Relaxed structures: MoN

In MoN, one Mo atom in 16 (site 1 of 2) was replaced by Li or Ge. All runs used one cell of 32 atoms, in which the atoms and the lattice relaxed.

MoN (P63mc), relaxed in r2SCAN-L (VASP):
{"group": "P6_3mc", "cell": {"a": 5.758, "c": 5.665}, "sites": [["Mo", "2a", 0, 0, 0.0042], ["Mo", "6c", 0.0274, 0.5137, 0.9984], ["N", "2b", "1/3", "2/3", 0.2739], ["N", "6c", 0.1666, 0.3333, 0.7414]]}

MoN (P63mc), relaxed in r2SCAN+SOC (our DFT code):
{"group": "P6_3mc", "cell": {"a": 5.739, "c": 5.636}, "sites": [["Mo", "2a", 0, 0, 0.4965], ["Mo", "6c", 0.029, 0.5145, 0.5017], ["N", "2b", "1/3", "2/3", 0.2263], ["N", "6c", 0.1666, 0.3332, 0.7582]]}

Li substituting for Mo (site 1 of 2) in MoN (P63mc), 1 in 16, relaxed in r2SCAN (our DFT code) (doubtful: a reported test of magnetic order or of stability may not show what is said of it):
{"group": "P3m1", "cell": {"a": 5.74, "c": 11.162}, "sites": [["Li", "1a", 0, 0, 0.9995], ["Mo", "1a", 0, 0, 0.2425], ["Mo", "1a", 0, 0, 0.4986], ["Mo", "1a", 0, 0, 0.7561], ["Mo", "3d", 0.0291, 0.5146, 0.5012], ["Mo", "3d", 0.0315, 0.5157, 0.0003], ["Mo", "3d", 0.5129, 0.0259, 0.2496], ["Mo", "3d", 0.5153, 0.0305, 0.7523], ["N", "1b", "1/3", "2/3", 0.3634], ["N", "1b", "1/3", "2/3", 0.8627], ["N", "1c", "2/3", "1/3", 0.1122], ["N", "1c", "2/3", "1/3", 0.6131], ["N", "3d", 0.1661, 0.3323, 0.6297], ["N", "3d", 0.1666, 0.3331, 0.126], ["N", "3d", 0.3333, 0.1666, 0.3781], ["N", "3d", 0.3372, 0.1686, 0.8818]]}

Li substituting for Mo (site 1 of 2) in MoN (P63mc), 1 in 16, relaxed in PBEsol (our DFT code) (doubtful: a reported test of magnetic order or of stability may not show what is said of it):
{"group": "P3m1", "cell": {"a": 5.674, "c": 11.161}, "sites": [["Li", "1a", 0, 0, 0.9991], ["Mo", "1a", 0, 0, 0.2426], ["Mo", "1a", 0, 0, 0.4984], ["Mo", "1a", 0, 0, 0.7554], ["Mo", "3d", 0.0204, 0.5102, 0.5012], ["Mo", "3d", 0.0213, 0.5106, 0.0005], ["Mo", "3d", 0.5085, 0.0171, 0.2498], ["Mo", "3d", 0.5092, 0.0185, 0.7523], ["N", "1b", "1/3", "2/3", 0.3663], ["N", "1b", "1/3", "2/3", 0.8673], ["N", "1c", "2/3", "1/3", 0.1163], ["N", "1c", "2/3", "1/3", 0.6166], ["N", "3d", 0.1659, 0.3319, 0.1249], ["N", "3d", 0.1663, 0.3326, 0.6283], ["N", "3d", 0.3333, 0.1666, 0.3771], ["N", "3d", 0.337, 0.1685, 0.8802]]}

Li substituting for Mo (site 1 of 2) in MoN (P63mc), 1 in 16, relaxed in r2SCAN+SOC (our DFT code) (doubtful: a reported test of magnetic order or of stability may not show what is said of it):
{"group": "P3m1", "cell": {"a": 5.74, "c": 11.161}, "sites": [["Li", "1a", 0, 0, 0.9996], ["Mo", "1a", 0, 0, 0.2426], ["Mo", "1a", 0, 0, 0.4987], ["Mo", "1a", 0, 0, 0.7563], ["Mo", "3d", 0.0293, 0.5146, 0.5012], ["Mo", "3d", 0.0314, 0.5157, 0.0004], ["Mo", "3d", 0.513, 0.026, 0.2496], ["Mo", "3d", 0.5153, 0.0306, 0.7523], ["N", "1b", "1/3", "2/3", 0.3634], ["N", "1b", "1/3", "2/3", 0.8628], ["N", "1c", "2/3", "1/3", 0.1122], ["N", "1c", "2/3", "1/3", 0.613], ["N", "3d", 0.1662, 0.3324, 0.6297], ["N", "3d", 0.1665, 0.333, 0.1259], ["N", "3d", 0.3331, 0.1666, 0.378], ["N", "3d", 0.3371, 0.1685, 0.8817]]}

Li substituting for Mo (site 1 of 2) in MoN (P63mc), 1 in 16, relaxed in HSE06 (our DFT code) (doubtful: a reported test of magnetic order or of stability may not show what is said of it):
{"group": "P3m1", "cell": {"a": 5.697, "c": 11.088}, "sites": [["Li", "1a", 0, 0, 0.9992], ["Mo", "1a", 0, 0, 0.2437], ["Mo", "1a", 0, 0, 0.4988], ["Mo", "1a", 0, 0, 0.7553], ["Mo", "3d", 0.0294, 0.5147, 0.5013], ["Mo", "3d", 0.0324, 0.5162, 0.0004], ["Mo", "3d", 0.5129, 0.0259, 0.25], ["Mo", "3d", 0.5155, 0.031, 0.7523], ["N", "1b", "1/3", "2/3", 0.3646], ["N", "1b", "1/3", "2/3", 0.8631], ["N", "1c", "2/3", "1/3", 0.1128], ["N", "1c", "2/3", "1/3", 0.6139], ["N", "3d", 0.1656, 0.3312, 0.6291], ["N", "3d", 0.1673, 0.3347, 0.1255], ["N", "3d", 0.3328, 0.1664, 0.3776], ["N", "3d", 0.3384, 0.1692, 0.8816]]}

Ge substituting for Mo (site 1 of 2) in MoN (P63mc), 1 in 16, relaxed in r2SCAN (our DFT code) (doubtful: a reported test of magnetic order or of stability may not show what is said of it):
{"group": "P3m1", "cell": {"a": 5.748, "c": 11.385}, "sites": [["Ge", "1a", 0, 0, 0.9792], ["Mo", "1a", 0, 0, 0.2481], ["Mo", "1a", 0, 0, 0.4958], ["Mo", "1a", 0, 0, 0.7436], ["Mo", "3d", 0.029, 0.5145, 0.5008], ["Mo", "3d", 0.0351, 0.5175, 0.0034], ["Mo", "3d", 0.5127, 0.0255, 0.2537], ["Mo", "3d", 0.5151, 0.0301, 0.7486], ["N", "1b", "1/3", "2/3", 0.3655], ["N", "1b", "1/3", "2/3", 0.8633], ["N", "1c", "2/3", "1/3", 0.1131], ["N", "1c", "2/3", "1/3", 0.611], ["N", "3d", 0.1661, 0.3321, 0.6268], ["N", "3d", 0.1736, 0.3473, 0.1397], ["N", "3d", 0.3325, 0.1662, 0.3806], ["N", "3d", 0.3489, 0.1744, 0.8748]]}

Ge substituting for Mo (site 1 of 2) in MoN (P63mc), 1 in 16, relaxed in PBEsol (our DFT code) (doubtful: a reported test of magnetic order or of stability may not show what is said of it):
{"group": "P3m1", "cell": {"a": 5.686, "c": 11.338}, "sites": [["Ge", "1a", 0, 0, 0.9897], ["Mo", "1a", 0, 0, 0.2484], ["Mo", "1a", 0, 0, 0.4972], ["Mo", "1a", 0, 0, 0.746], ["Mo", "3d", 0.02, 0.51, 0.5009], ["Mo", "3d", 0.0232, 0.5116, 0.0021], ["Mo", "3d", 0.5067, 0.0133, 0.7492], ["Mo", "3d", 0.5091, 0.0182, 0.2528], ["N", "1b", "1/3", "2/3", 0.3676], ["N", "1b", "1/3", "2/3", 0.8672], ["N", "1c", "2/3", "1/3", 0.1161], ["N", "1c", "2/3", "1/3", 0.6156], ["N", "3d", 0.1661, 0.3323, 0.626], ["N", "3d", 0.1716, 0.3431, 0.1359], ["N", "3d", 0.3333, 0.1667, 0.3792], ["N", "3d", 0.3462, 0.1731, 0.8729]]}

Ge substituting for Mo (site 1 of 2) in MoN (P63mc), 1 in 16, relaxed in r2SCAN-L (VASP) (doubtful: a reported test of magnetic order or of stability may not show what is said of it):
{"group": "P3m1", "cell": {"a": 5.771, "c": 11.434}, "sites": [["Ge", "1a", 0, 0, 0.9814], ["Mo", "1a", 0, 0, 0.2481], ["Mo", "1a", 0, 0, 0.4961], ["Mo", "1a", 0, 0, 0.7443], ["Mo", "3d", 0.0279, 0.514, 0.5008], ["Mo", "3d", 0.0333, 0.5167, 0.0031], ["Mo", "3d", 0.5123, 0.0245, 0.2536], ["Mo", "3d", 0.5145, 0.029, 0.7486], ["N", "1b", "1/3", "2/3", 0.3654], ["N", "1b", "1/3", "2/3", 0.8629], ["N", "1c", "2/3", "1/3", 0.113], ["N", "1c", "2/3", "1/3", 0.6108], ["N", "3d", 0.1661, 0.3323, 0.6269], ["N", "3d", 0.1739, 0.3479, 0.1398], ["N", "3d", 0.3327, 0.1664, 0.3808], ["N", "3d", 0.3498, 0.1749, 0.8743]]}

Ge substituting for Mo (site 1 of 2) in MoN (P63mc), 1 in 16, relaxed in r2SCAN+SOC (our DFT code) (doubtful: a reported test of magnetic order or of stability may not show what is said of it):
{"group": "P3m1", "cell": {"a": 5.749, "c": 11.383}, "sites": [["Ge", "1a", 0, 0, 0.9797], ["Mo", "1a", 0, 0, 0.2482], ["Mo", "1a", 0, 0, 0.4962], ["Mo", "1a", 0, 0, 0.7439], ["Mo", "3d", 0.0293, 0.5146, 0.5008], ["Mo", "3d", 0.0349, 0.5174, 0.0034], ["Mo", "3d", 0.5128, 0.0257, 0.2536], ["Mo", "3d", 0.5152, 0.0305, 0.7486], ["N", "1b", "1/3", "2/3", 0.3655], ["N", "1b", "1/3", "2/3", 0.8632], ["N", "1c", "2/3", "1/3", 0.1131], ["N", "1c", "2/3", "1/3", 0.6109], ["N", "3d", 0.1661, 0.3322, 0.6268], ["N", "3d", 0.1736, 0.3472, 0.1398], ["N", "3d", 0.3325, 0.1663, 0.3806], ["N", "3d", 0.3486, 0.1743, 0.8747]]}

Ge substituting for Mo (site 1 of 2) in MoN (P63mc), 1 in 16, relaxed in HSE06 (our DFT code) (doubtful: a reported test of magnetic order or of stability may not show what is said of it):
{"group": "P3m1", "cell": {"a": 5.709, "c": 11.302}, "sites": [["Ge", "1a", 0, 0, 0.9827], ["Mo", "1a", 0, 0, 0.2491], ["Mo", "1a", 0, 0, 0.4964], ["Mo", "1a", 0, 0, 0.7444], ["Mo", "3d", 0.0304, 0.5152, 0.5007], ["Mo", "3d", 0.0357, 0.5179, 0.0033], ["Mo", "3d", 0.5131, 0.0262, 0.2541], ["Mo", "3d", 0.5162, 0.0325, 0.7484], ["N", "1b", "1/3", "2/3", 0.366], ["N", "1b", "1/3", "2/3", 0.8639], ["N", "1c", "2/3", "1/3", 0.1141], ["N", "1c", "2/3", "1/3", 0.6109], ["N", "3d", 0.1658, 0.3316, 0.626], ["N", "3d", 0.1742, 0.3483, 0.1391], ["N", "3d", 0.3322, 0.1661, 0.3801], ["N", "3d", 0.3507, 0.1753, 0.8742]]}
